Relaxed structures: In3Ga4P7

One point defect at a time was put into In3Ga4P7: Ga-on-P antisite (site 7 of 7); P-on-Ga antisite (site 1 of 4). The perfect cell has 42 atoms. Its lattice was held, and the atoms relaxed.

In3Ga4P7 (R3m), relaxed in r2SCAN (our DFT code):
{"group": "R3m", "cell": {"a": 3.99, "c": 68.776}, "sites": [["Ga", "3a", 0, 0, 0.0013], ["Ga", "3a", 0, 0, 0.1425], ["Ga", "3a", 0, 0, 0.4307], ["Ga", "3a", 0, 0, 0.8543], ["In", "3a", 0, 0, 0.2868], ["In", "3a", 0, 0, 0.5691], ["In", "3a", 0, 0, 0.7162], ["P", "3a", 0, 0, 0.0355], ["P", "3a", 0, 0, 0.1769], ["P", "3a", 0, 0, 0.3239], ["P", "3a", 0, 0, 0.4651], ["P", "3a", 0, 0, 0.606], ["P", "3a", 0, 0, 0.7533], ["P", "3a", 0, 0, 0.8885]]}

In3Ga4P7 (started in R3m), relaxed in LDA (CP2K):
{"group": "Cm", "cell": {"a": 6.841, "b": 3.95, "c": 22.809, "beta": 95.74}, "sites": [["Ga", "2a", 0.0694, 0.5, 0.708], ["Ga", "2a", 0.1456, 0, 0.4372], ["Ga", "2a", 0.3574, 0.5, 0.5726], ["Ga", "2a", 0.4987, 0.5, 0.9962], ["In", "2a", 0.2132, 0.5, 0.1396], ["In", "2a", 0.2839, 0, 0.8514], ["In", "2a", 0.4309, 0, 0.2924], ["P", "2a", 0.0348, 0.5, 0.6048], ["P", "2a", 0.1116, 0, 0.3345], ["P", "2a", 0.1761, 0.5, 0.0283], ["P", "2a", 0.2468, 0, 0.7402], ["P", "2a", 0.323, 0.5, 0.4693], ["P", "2a", 0.394, 0, 0.1819], ["P", "2a", 0.4646, 0.5, 0.8935]]}

A neutral Ga-on-P antisite (site 7 of 7) in In3Ga4P7 (R3m), 42-atom cell, relaxed in r2SCAN (our DFT code):
42
Lattice="-5.9849 -3.4554 0 5.9849 -3.4554 0 1.995 1.1518 22.9255" pbc="T T T"
P 1.996 -5.758 0.624
Ga 0.002 -2.302 0.557
P 3.991 -2.304 0.624
In -3.991 -2.304 3.16
In 3.989 -2.304 3.16
In -0.003 -2.305 3.259
P -0.001 -4.63 4.168
P 3.969 -4.597 4.168
P 2.011 -1.142 4.166
In 0 -4.613 6.702
In 3.985 -4.604 6.702
In 2 -1.149 6.7
P -1.99 -3.452 7.665
P 1.989 -3.452 7.665
P 0 -0.007 7.665
Ga -1.996 -3.456 10.019
Ga 1.995 -3.455 10.019
Ga 0 0 10.019
P -3.99 -2.304 10.757
P -0.001 -2.304 10.758
P 3.99 -2.304 10.757
Ga 1.995 -5.758 13.125
Ga -0.001 -2.304 13.126
Ga 3.991 -2.304 13.125
P 0 -4.607 13.865
P -1.995 -1.152 13.865
P 1.995 -1.152 13.861
Ga 0 -4.607 16.236
Ga -1.995 -1.152 16.236
Ga 1.995 -1.152 16.23
P -1.997 -3.456 16.97
P 1.994 -3.453 16.969
P 0.002 -0.002 16.969
In -2.003 -3.46 19.535
In 1.996 -3.442 19.533
In 0.012 -0.005 19.533
P 1.996 -5.748 20.498
P -0.006 -2.307 20.5
P 4 -2.308 20.498
Ga 1.996 -5.704 22.88
Ga -0.047 -2.331 22.883
Ga 4.038 -2.33 22.88

A neutral Ga-on-P antisite (site 7 of 7) in In3Ga4P7 (R3m), 42-atom cell, relaxed in PBEsol (our DFT code):
42
Lattice="-5.9642 -3.4434 0 5.9642 -3.4434 0 1.9881 1.1478 22.8366" pbc="T T T"
P 1.988 -5.738 0.623
Ga 0.002 -2.294 0.561
P 3.977 -2.296 0.623
In -3.977 -2.296 3.15
In -0.003 -2.297 3.231
In 3.976 -2.296 3.15
P 2.002 -1.14 4.148
P -0.001 -4.611 4.151
P 3.959 -4.582 4.151
In 0 -4.597 6.671
In 3.971 -4.588 6.671
In 1.994 -1.144 6.669
P -1.981 -3.44 7.631
P 1.981 -3.439 7.631
P 0.001 -0.008 7.631
Ga -1.989 -3.444 9.98
Ga 1.988 -3.443 9.98
Ga 0 0 9.98
P -3.976 -2.296 10.713
P 0 -2.296 10.714
P 3.976 -2.296 10.713
Ga 1.988 -5.738 13.076
Ga -0.001 -2.296 13.077
Ga 3.977 -2.297 13.076
P -0.001 -4.592 13.812
P -1.989 -1.148 13.812
P 1.988 -1.148 13.807
Ga -0.001 -4.591 16.178
Ga -1.989 -1.148 16.178
Ga 1.988 -1.148 16.172
P -1.991 -3.445 16.906
P 1.987 -3.441 16.905
P 0.001 -0.002 16.905
In -1.998 -3.449 19.458
In 1.989 -3.43 19.456
In 0.012 -0.006 19.456
P 1.989 -5.727 20.42
P -0.007 -2.3 20.422
P 3.986 -2.301 20.42
Ga 1.989 -5.684 22.794
Ga -0.046 -2.322 22.798
Ga 4.024 -2.322 22.794

A neutral Ga-on-P antisite (site 7 of 7) in In3Ga4P7 (R3m), 42-atom cell, relaxed in LDA (CP2K):
42
Lattice="-5.9247 -3.4206 0 5.9247 -3.4206 0 1.9749 1.1402 22.6948" pbc="T T T"
P 1.975 -5.7 0.618
Ga 0.003 -2.279 0.568
P 3.951 -2.281 0.618
In -3.952 -2.281 3.132
In 3.949 -2.282 3.132
In -0.005 -2.283 3.198
P -0.002 -4.578 4.125
P 3.934 -4.553 4.125
P 1.985 -1.134 4.121
In 0 -4.567 6.628
In 3.944 -4.558 6.628
In 1.981 -1.137 6.626
P -1.969 -3.417 7.586
P 1.968 -3.416 7.585
P 0.001 -0.008 7.585
Ga -1.975 -3.42 9.919
Ga 1.976 -3.42 9.919
Ga 0.002 0 9.919
P -3.949 -2.28 10.648
P 0 -2.28 10.649
P 3.951 -2.28 10.648
Ga 1.975 -5.7 12.996
Ga -0.001 -2.281 12.997
Ga 3.951 -2.281 12.996
P 0 -4.561 13.726
P -1.975 -1.14 13.726
P 1.975 -1.14 13.722
Ga -0.001 -4.561 16.078
Ga -1.976 -1.141 16.078
Ga 1.975 -1.14 16.071
P -1.977 -3.422 16.8
P 1.974 -3.418 16.799
P 0.001 -0.002 16.799
In -1.985 -3.426 19.336
In 1.976 -3.406 19.334
In 0.013 -0.007 19.334
P 1.975 -5.688 20.294
P -0.007 -2.285 20.298
P 3.961 -2.286 20.294
Ga 1.976 -5.655 22.653
Ga -0.04 -2.304 22.659
Ga 3.99 -2.303 22.653

A neutral P-on-Ga antisite (site 1 of 4) in In3Ga4P7 (R3m), 42-atom cell, relaxed in r2SCAN (our DFT code):
42
Lattice="-5.9849 -3.4554 0 5.9849 -3.4554 0 1.995 1.1518 22.9255" pbc="T T T"
P -0.001 0 0.001
P 0 -2.434 0.619
P -3.874 -2.237 0.623
P 3.877 -2.238 0.619
In -3.98 -2.298 3.171
In 0.001 -2.313 3.168
In 3.982 -2.298 3.168
P 0 -4.615 4.148
P -1.986 -1.147 4.149
P 1.989 -1.148 4.148
In 0 -4.611 6.688
In 1.992 -1.151 6.688
In -1.991 -1.15 6.689
P -1.996 -3.455 7.656
P 1.995 -3.456 7.656
P 0.001 0 7.665
Ga -1.995 -3.455 10.01
Ga 1.995 -3.456 10.01
Ga 0.001 0.001 10.016
P -3.989 -2.303 10.763
P 0 -2.304 10.758
P 3.99 -2.303 10.758
Ga -3.989 -2.303 13.13
Ga 0 -2.304 13.122
Ga 3.989 -2.303 13.122
P -0.004 -4.606 13.874
P 1.994 -1.156 13.874
P -1.992 -1.15 13.874
Ga -0.003 -4.605 16.24
Ga 1.995 -1.156 16.24
Ga -1.992 -1.15 16.24
P 1.995 -3.469 16.991
P -2.007 -3.449 16.991
P 0.012 0.007 16.991
In 0.016 0.01 19.549
In 1.994 -3.476 19.55
In -2.014 -3.446 19.55
P -0.001 -2.304 20.465
P 3.989 -2.305 20.465
P -3.992 -2.305 20.646
Ga 0 -2.303 22.808
Ga 3.99 -2.304 22.808

A neutral P-on-Ga antisite (site 1 of 4) in In3Ga4P7 (R3m), 42-atom cell, relaxed in PBEsol (our DFT code):
42
Lattice="-5.9642 -3.4434 0 5.9642 -3.4434 0 1.9881 1.1478 22.8366" pbc="T T T"
P 0 0 0.012
P 0 -2.408 0.616
P -3.877 -2.239 0.62
P 3.879 -2.24 0.616
In -3.968 -2.291 3.157
In 0 -2.303 3.154
In 3.97 -2.292 3.154
P 0 -4.597 4.129
P -1.981 -1.144 4.13
P 1.983 -1.145 4.129
In -0.001 -4.594 6.658
In -1.985 -1.146 6.659
In 1.985 -1.147 6.658
P -1.989 -3.444 7.623
P 1.987 -3.444 7.623
P 0 0 7.63
Ga -1.988 -3.443 9.972
Ga 1.989 -3.444 9.972
Ga 0.001 0.001 9.977
P -3.975 -2.295 10.719
P 0.001 -2.296 10.713
P 3.976 -2.295 10.713
Ga -3.976 -2.295 13.082
Ga 0 -2.296 13.073
Ga 3.975 -2.296 13.073
P -0.004 -4.59 13.821
P 1.987 -1.152 13.821
P -1.984 -1.146 13.821
Ga -0.003 -4.589 16.182
Ga 1.989 -1.152 16.182
Ga -1.984 -1.145 16.182
P 1.988 -3.457 16.927
P -2 -3.436 16.927
P 0.013 0.007 16.927
In 1.987 -3.469 19.474
In -2.011 -3.432 19.474
In 0.021 0.012 19.474
P -0.002 -2.296 20.384
P 3.975 -2.297 20.384
P -3.978 -2.296 20.572
Ga -0.001 -2.295 22.722
Ga 3.976 -2.296 22.722

A neutral P-on-Ga antisite (site 1 of 4) in In3Ga4P7 (R3m), 42-atom cell, relaxed in LDA (CP2K):
42
Lattice="-5.9247 -3.4206 0 5.9247 -3.4206 0 1.9749 1.1402 22.6948" pbc="T T T"
P 0 0 0.008
P 0 -2.389 0.614
P -3.853 -2.224 0.619
P 3.856 -2.226 0.614
In -3.943 -2.276 3.14
In 0 -2.286 3.136
In 3.945 -2.277 3.136
P 0 -4.565 4.105
P -1.969 -1.137 4.107
P 1.971 -1.138 4.105
In -0.001 -4.564 6.619
In -1.972 -1.139 6.621
In 1.972 -1.14 6.619
P -1.976 -3.421 7.579
P 1.974 -3.422 7.579
P 0 0 7.586
Ga -1.974 -3.419 9.914
Ga 1.976 -3.42 9.914
Ga 0.002 0.001 9.919
P 0.001 -2.28 10.648
P 3.951 -2.279 10.648
P -3.947 -2.279 10.655
Ga -3.949 -2.28 13.002
Ga 0 -2.281 12.993
Ga 3.95 -2.28 12.993
P -0.004 -4.559 13.734
P -1.971 -1.138 13.734
P 1.975 -1.144 13.734
Ga -0.004 -4.558 16.08
Ga -1.971 -1.138 16.08
Ga 1.975 -1.145 16.08
P -1.987 -3.414 16.818
P 1.975 -3.434 16.818
P 0.011 0.007 16.817
In -1.998 -3.41 19.347
In 1.972 -3.446 19.347
In 0.018 0.011 19.346
P -0.003 -2.281 20.257
P 3.948 -2.282 20.257
P -3.953 -2.282 20.436
Ga 0 -2.279 22.579
Ga 3.951 -2.281 22.579
